Crystal record: Ba4Au2BiP (Pmmm)

Ba4Au2BiP was built from Ba4Au2AsP (P2/m) by replacing As by Bi.

How was it computed?
HSE06: hybrid DFT (VASP), gave the structure
r2SCAN: meta-GGA DFT (VASP), relaxed for itself
MACE-MPA-0: machine-learned potential, relaxed for itself

Computing times, on virtual CPUs of a shared Intel Xeon server
Method | k-points | One run
HSE06 (VASP) | 3×3×3 | 6.7 min on 16 CPUs
r2SCAN (VASP) | 5×4×5 | 5.4 min on 2 CPUs
r2SCAN+D3(BJ) (VASP) | 5×4×5 | 11 min on 1 CPU
HLE17 (VASP) | 5×4×5 | 20 min on 2 CPUs
MACE-MPA-0 | n/a | under 1 s on 1 CPU
One run is the wall time to compute the 8-atom cell from scratch, at fixed geometry with those k-points, plus any analysis of its bands, orbitals and charges, which differs between methods. Semilocal runs correct the energies, forces and stresses of HSE06 (VASP) for a coarse k-mesh, and a single run's time leaves them out.

To within 0.02 Å, the relaxed crystal has the higher symmetry P4/mmm. In a test of crystals so near a higher symmetry, about one in twenty had stopped over 1 meV per atom short of its minimum. Spin-orbit coupling is left out of the properties listed below, though the crystal holds Bi. The formation energy's elemental references include orthorhombic P. The HSE06 k-mesh is coarse, which can put its gap about 0.05 eV off.

Where are the atoms?
The crystal is orthorhombic (Pmmm). Its primitive cell in JSON:
{"lattice_angstrom": [[0.0, 0.0, -5.7295], [0.0, 5.7283, 0.0], [8.1499, 0.0, 5.7295]], "species": ["P", "Bi", "Ba", "Ba", "Ba", "Ba", "Au", "Au"], "fractional": [[0.5, 0.0, 0.5], [0.5, 0.5, 0.0], [0.2369, 0.0, 0.7369], [0.7631, 0.0, 0.2631], [0.2631, 0.5, 0.2631], [0.7369, 0.5, 0.7369], [0.0, 0.0, 0.0], [0.0, 0.5, 0.5]]}

What is known of its stability?
At 0 K, PBEsol in the program VASP finds no imaginary vibration at the zone centre.

What does the calculation predict?
Property | HSE06 | r2SCAN | MACE-MPA-0
Band gap (eV) | 0.40 | 0.37 | n/a
Formation energy (eV/atom) | −0.949 | −1.041 | −0.854
Volume per atom (Å³) | 33.44 | 33.30 | 34.37
Bulk modulus (GPa) | n/a | n/a | 26
Harmonic-mean electron mass (m_e) | n/a | 0.199 | n/a

PBEsol in the program VASP disagrees on the band gap, giving 0.02 eV. Local-orbital WC in the program PySCF disagrees on the band gap, giving 0.03 eV.